Relaxed structures: K2Ag2SeTe

A uniaxial stress strained K2Ag2SeTe along [001]. Positive strain is tensile. The atoms and the rest of the lattice relaxed, so that the only stress is the imposed one.

K2Ag2SeTe (P4mm), relaxed in PBEsol (VASP):
{"group": "P4mm", "cell": {"a": 4.587, "c": 7.768}, "sites": [["Ag", "2c", 0, 0.5, 0.9925], ["K", "1a", 0, 0, 0.6734], ["K", "1b", 0.5, 0.5, 0.3449], ["Se", "1b", 0.5, 0.5, 0.7863], ["Te", "1a", 0, 0, 0.2103]]}

K2Ag2SeTe (P4mm), relaxed in revPBE (GPAW):
{"group": "P4mm", "cell": {"a": 4.784, "c": 7.979}, "sites": [["Ag", "2c", 0, 0.5, 0.9942], ["K", "1a", 0, 0, 0.6759], ["K", "1b", 0.5, 0.5, 0.3417], ["Se", "1b", 0.5, 0.5, 0.7861], ["Te", "1a", 0, 0, 0.2079]]}

K2Ag2SeTe (P4mm), relaxed in r2SCAN (GPAW):
{"group": "P4mm", "cell": {"a": 4.652, "c": 7.807}, "sites": [["Ag", "2c", 0, 0.5, 0.9928], ["K", "1a", 0, 0, 0.6743], ["K", "1b", 0.5, 0.5, 0.3458], ["Se", "1b", 0.5, 0.5, 0.7813], ["Te", "1a", 0, 0, 0.213]]}

K2Ag2SeTe (P4mm), relaxed in PBE (CP2K):
{"group": "P4mm", "cell": {"a": 4.724, "c": 7.906}, "sites": [["Ag", "2c", 0, 0.5, 0.9915], ["K", "1a", 0, 0, 0.6754], ["K", "1b", 0.5, 0.5, 0.3425], ["Se", "1b", 0.5, 0.5, 0.7849], ["Te", "1a", 0, 0, 0.2143]]}

K2Ag2SeTe (P4mm), +0.8% uniaxial strain along [001], relaxed in PBEsol (VASP):
{"group": "P4mm", "cell": {"a": 4.575, "c": 7.831}, "sites": [["Ag", "2c", 0, 0.5, 0.9925], ["K", "1a", 0, 0, 0.6736], ["K", "1b", 0.5, 0.5, 0.345], ["Se", "1b", 0.5, 0.5, 0.7866], ["Te", "1a", 0, 0, 0.2099]]}

K2Ag2SeTe (P4mm), +0.8% uniaxial strain along [001], relaxed in PBE (CP2K):
{"group": "P4mm", "cell": {"a": 4.712, "c": 7.97}, "sites": [["Ag", "2c", 0, 0.5, 0.9914], ["K", "1a", 0, 0, 0.6755], ["K", "1b", 0.5, 0.5, 0.3426], ["Se", "1b", 0.5, 0.5, 0.7852], ["Te", "1a", 0, 0, 0.2139]]}

K2Ag2SeTe (P4mm), +1.6% uniaxial strain along [001], relaxed in PBEsol (VASP):
{"group": "P4mm", "cell": {"a": 4.565, "c": 7.894}, "sites": [["Ag", "2c", 0, 0.5, 0.9924], ["K", "1a", 0, 0, 0.6739], ["K", "1b", 0.5, 0.5, 0.3449], ["Se", "1b", 0.5, 0.5, 0.787], ["Te", "1a", 0, 0, 0.2093]]}

K2Ag2SeTe (P4mm), +1.6% uniaxial strain along [001], relaxed in PBE (CP2K):
{"group": "P4mm", "cell": {"a": 4.701, "c": 8.034}, "sites": [["Ag", "2c", 0, 0.5, 0.9915], ["K", "1a", 0, 0, 0.6757], ["K", "1b", 0.5, 0.5, 0.3424], ["Se", "1b", 0.5, 0.5, 0.7855], ["Te", "1a", 0, 0, 0.2134]]}

K2Ag2SeTe (P4mm), +2.4% uniaxial strain along [001], relaxed in PBEsol (VASP):
{"group": "P4mm", "cell": {"a": 4.555, "c": 7.956}, "sites": [["Ag", "2c", 0, 0.5, 0.9924], ["K", "1a", 0, 0, 0.6743], ["K", "1b", 0.5, 0.5, 0.3447], ["Se", "1b", 0.5, 0.5, 0.7875], ["Te", "1a", 0, 0, 0.2087]]}

K2Ag2SeTe (P4mm), +2.4% uniaxial strain along [001], relaxed in revPBE (GPAW):
{"group": "P4mm", "cell": {"a": 4.75, "c": 8.173}, "sites": [["Ag", "2c", 0, 0.5, 0.9941], ["K", "1a", 0, 0, 0.6774], ["K", "1b", 0.5, 0.5, 0.3408], ["Se", "1b", 0.5, 0.5, 0.787], ["Te", "1a", 0, 0, 0.2066]]}

K2Ag2SeTe (P4mm), +2.4% uniaxial strain along [001], relaxed in r2SCAN (GPAW):
{"group": "P4mm", "cell": {"a": 4.617, "c": 7.995}, "sites": [["Ag", "2c", 0, 0.5, 0.9926], ["K", "1a", 0, 0, 0.6745], ["K", "1b", 0.5, 0.5, 0.3469], ["Se", "1b", 0.5, 0.5, 0.7819], ["Te", "1a", 0, 0, 0.2117]]}

K2Ag2SeTe (P4mm), +2.4% uniaxial strain along [001], relaxed in PBE (CP2K):
{"group": "P4mm", "cell": {"a": 4.691, "c": 8.097}, "sites": [["Ag", "2c", 0, 0.5, 0.9914], ["K", "1a", 0, 0, 0.6762], ["K", "1b", 0.5, 0.5, 0.3421], ["Se", "1b", 0.5, 0.5, 0.7859], ["Te", "1a", 0, 0, 0.2129]]}

K2Ag2SeTe (P4mm), +2.4% uniaxial strain along [001], other dimensions held, relaxed in PBEsol (VASP):
{"group": "P4mm", "cell": {"a": 4.587, "c": 7.956}, "sites": [["Ag", "2c", 0, 0.5, 0.9926], ["K", "1a", 0, 0, 0.676], ["K", "1b", 0.5, 0.5, 0.3424], ["Se", "1b", 0.5, 0.5, 0.7892], ["Te", "1a", 0, 0, 0.2072]]}

K2Ag2SeTe (P4mm), +2.4% uniaxial strain along [001], other dimensions held, relaxed in PBE (CP2K):
{"group": "P4mm", "cell": {"a": 4.724, "c": 8.097}, "sites": [["Ag", "2c", 0, 0.5, 0.9916], ["K", "1a", 0, 0, 0.6777], ["K", "1b", 0.5, 0.5, 0.34], ["Se", "1b", 0.5, 0.5, 0.7875], ["Te", "1a", 0, 0, 0.2115]]}
